Relaxed structures: NiCu

In NiCu, every Cu atom was replaced by Mn, Fe or Ag. Each began in the structure of NiCu, and the atoms and the lattice relaxed within its symmetry.

NiAg (R-3m), held on the lattice of NiCu, spin-polarized, relaxed in PBE (VASP):
{"group": "R-3m", "cell": {"a": 2.515, "c": 12.41}, "sites": [["Ag", "3b", 0, 0, 0.5], ["Ni", "3a", 0, 0, 0]]}
